Relaxed structures: LiNbO2

In LiNbO2, one Nb atom in 8 was replaced by Ca, Ru or Pt. All runs used one cell of 32 atoms, in which the atoms and the lattice relaxed.

Ca substituting for Nb in LiNbO2 (P63/mmc), 1 in 8, spin-polarized, relaxed in r2SCAN:
{"group": "P-6m2", "cell": {"a": 5.889, "c": 10.399}, "sites": [["Ca", "1a", 0, 0, 0], ["Li", "2h", "1/3", "2/3", 0.2482], ["Li", "6n", 0.3329, 0.1665, 0.2507], ["Nb", "1f", "2/3", "1/3", 0.5], ["Nb", "3j", 0.0103, 0.5051, 0], ["Nb", "3k", 0.1667, 0.3335, 0.5], ["O", "2g", 0, 0, 0.3731], ["O", "2i", "2/3", "1/3", 0.1232], ["O", "6n", 0.1771, 0.3543, 0.1274], ["O", "6n", 0.5005, 0.001, 0.3742]]}

Ca substituting for Nb in LiNbO2 (P63/mmc), 1 in 8, spin-polarized, relaxed in PBEsol (doubtful):
{"group": "P-6m2", "cell": {"a": 5.873, "c": 10.325}, "sites": [["Ca", "1a", 0, 0, 0], ["Li", "2h", "1/3", "2/3", 0.2466], ["Li", "6n", 0.3343, 0.1672, 0.2484], ["Nb", "1f", "2/3", "1/3", 0.5], ["Nb", "3j", 0.0091, 0.5046, 0], ["Nb", "3k", 0.1667, 0.3334, 0.5], ["O", "2g", 0, 0, 0.3738], ["O", "2i", "2/3", "1/3", 0.1244], ["O", "6n", 0.1768, 0.3536, 0.1267], ["O", "6n", 0.5004, 0.0008, 0.3748]]}

Ca substituting for Nb in LiNbO2 (P63/mmc), 1 in 8, spin-polarized, relaxed in r2SCAN+D3(BJ)-ATM:
{"group": "P-6m2", "cell": {"a": 5.874, "c": 10.342}, "sites": [["Ca", "1a", 0, 0, 0], ["Li", "2h", "1/3", "2/3", 0.2486], ["Li", "6n", 0.3327, 0.1664, 0.2506], ["Nb", "1f", "2/3", "1/3", 0.5], ["Nb", "3j", 0.0101, 0.505, 0], ["Nb", "3k", 0.1667, 0.3335, 0.5], ["O", "2g", 0, 0, 0.3725], ["O", "2i", "2/3", "1/3", 0.1239], ["O", "6n", 0.177, 0.354, 0.1281], ["O", "6n", 0.5005, 0.001, 0.3735]]}

Ru substituting for Nb in LiNbO2 (P63/mmc), 1 in 8, relaxed in r2SCAN:
{"group": "Amm2", "cell": {"a": 10.397, "b": 5.803, "c": 10.15}, "sites": [["Li", "4c", 0.2503, 0, 0.0017], ["Li", "4c", 0.2526, 0, 0.5018], ["Li", "8f", 0.2471, 0.2444, 0.7511], ["Nb", "2a", 0, 0, 0.3389], ["Nb", "2b", 0.5, 0, 0.167], ["Nb", "2b", 0.5, 0, 0.6668], ["Nb", "4d", 0, 0.242, 0.5856], ["Nb", "4e", 0.5, 0.2499, 0.4167], ["O", "4c", 0.1244, 0, 0.1697], ["O", "4c", 0.1272, 0, 0.6553], ["O", "4c", 0.3723, 0, 0.8334], ["O", "4c", 0.3735, 0, 0.3333], ["O", "8f", 0.128, 0.2353, 0.4193], ["O", "8f", 0.3732, 0.2495, 0.0835], ["Ru", "2a", 0, 0, 0.8756]]}

Ru substituting for Nb in LiNbO2 (P63/mmc), 1 in 8, relaxed in PBEsol:
{"group": "Amm2", "cell": {"a": 10.357, "b": 5.778, "c": 10.107}, "sites": [["Li", "4c", 0.25, 0, 0.002], ["Li", "4c", 0.2532, 0, 0.5019], ["Li", "8f", 0.2471, 0.244, 0.7509], ["Nb", "2a", 0, 0, 0.3379], ["Nb", "2b", 0.5, 0, 0.1672], ["Nb", "2b", 0.5, 0, 0.667], ["Nb", "4d", 0, 0.2423, 0.5858], ["Nb", "4e", 0.5, 0.2499, 0.4169], ["O", "4c", 0.1246, 0, 0.1694], ["O", "4c", 0.1275, 0, 0.6554], ["O", "4c", 0.3726, 0, 0.8336], ["O", "4c", 0.3736, 0, 0.3335], ["O", "8f", 0.1276, 0.2362, 0.4193], ["O", "8f", 0.3734, 0.2496, 0.0836], ["Ru", "2a", 0, 0, 0.8746]]}

Ru substituting for Nb in LiNbO2 (P63/mmc), 1 in 8, relaxed in r2SCAN+D3(BJ)-ATM:
{"group": "Amm2", "cell": {"a": 10.342, "b": 5.79, "c": 10.121}, "sites": [["Li", "4c", 0.25, 0, 0.0015], ["Li", "4c", 0.2527, 0, 0.5017], ["Li", "8f", 0.2471, 0.2443, 0.751], ["Nb", "2a", 0, 0, 0.3388], ["Nb", "2b", 0.5, 0, 0.1671], ["Nb", "2b", 0.5, 0, 0.667], ["Nb", "4d", 0, 0.2421, 0.5856], ["Nb", "4e", 0.5, 0.2499, 0.4168], ["O", "4c", 0.125, 0, 0.1695], ["O", "4c", 0.1278, 0, 0.6556], ["O", "4c", 0.3716, 0, 0.8336], ["O", "4c", 0.3729, 0, 0.3335], ["O", "8f", 0.1288, 0.2354, 0.4191], ["O", "8f", 0.3726, 0.2495, 0.0836], ["Ru", "2a", 0, 0, 0.8752]]}

Pt substituting for Nb in LiNbO2 (P63/mmc), 1 in 8, spin-polarized, relaxed in r2SCAN:
{"group": "P3m1", "cell": {"a": 5.85, "c": 10.475}, "sites": [["Li", "1b", "1/3", "2/3", 0.5042], ["Li", "1b", "1/3", "2/3", 0.9933], ["Li", "3d", 0.3192, 0.1596, 0.4957], ["Li", "3d", 0.3438, 0.1719, 0.9966], ["Nb", "1c", "2/3", "1/3", 0.75], ["Nb", "3d", 0.0131, 0.5066, 0.2569], ["Nb", "3d", 0.1666, 0.3332, 0.7509], ["O", "1a", 0, 0, 0.6245], ["O", "1a", 0, 0, 0.8779], ["O", "1c", "2/3", "1/3", 0.1318], ["O", "1c", "2/3", "1/3", 0.3765], ["O", "3d", 0.1825, 0.3651, 0.384], ["O", "3d", 0.1901, 0.3803, 0.124], ["O", "3d", 0.5001, 0.0003, 0.6265], ["O", "3d", 0.5009, 0.0018, 0.8774], ["Pt", "1a", 0, 0, 0.1985]]}

Pt substituting for Nb in LiNbO2 (P63/mmc), 1 in 8, spin-polarized, relaxed in PBEsol (doubtful):
{"group": "P3m1", "cell": {"a": 5.824, "c": 10.432}, "sites": [["Li", "1b", "1/3", "2/3", 0.5031], ["Li", "1b", "1/3", "2/3", 0.9927], ["Li", "3d", 0.3192, 0.1596, 0.4956], ["Li", "3d", 0.3432, 0.1716, 0.9969], ["Nb", "1c", "2/3", "1/3", 0.75], ["Nb", "3d", 0.0117, 0.5058, 0.2572], ["Nb", "3d", 0.1666, 0.3332, 0.7509], ["O", "1a", 0, 0, 0.6251], ["O", "1a", 0, 0, 0.8775], ["O", "1c", "2/3", "1/3", 0.1316], ["O", "1c", "2/3", "1/3", 0.3775], ["O", "3d", 0.181, 0.3621, 0.3838], ["O", "3d", 0.1899, 0.3797, 0.1243], ["O", "3d", 0.5001, 0.0002, 0.6266], ["O", "3d", 0.5008, 0.0015, 0.877], ["Pt", "1a", 0, 0, 0.1984]]}

Pt substituting for Nb in LiNbO2 (P63/mmc), 1 in 8, spin-polarized, relaxed in r2SCAN+D3(BJ)-ATM:
{"group": "P3m1", "cell": {"a": 5.834, "c": 10.417}, "sites": [["Li", "1b", "1/3", "2/3", 0.5045], ["Li", "1b", "1/3", "2/3", 0.9929], ["Li", "3d", 0.3192, 0.1596, 0.4958], ["Li", "3d", 0.3437, 0.1718, 0.9969], ["Nb", "1c", "2/3", "1/3", 0.75], ["Nb", "3d", 0.0129, 0.5065, 0.2568], ["Nb", "3d", 0.1666, 0.3331, 0.7509], ["O", "1a", 0, 0, 0.6239], ["O", "1a", 0, 0, 0.8786], ["O", "1c", "2/3", "1/3", 0.1311], ["O", "1c", "2/3", "1/3", 0.3772], ["O", "3d", 0.1823, 0.3646, 0.3846], ["O", "3d", 0.19, 0.3799, 0.1231], ["O", "3d", 0.5002, 0.0004, 0.6258], ["O", "3d", 0.5009, 0.0018, 0.878], ["Pt", "1a", 0, 0, 0.1988]]}
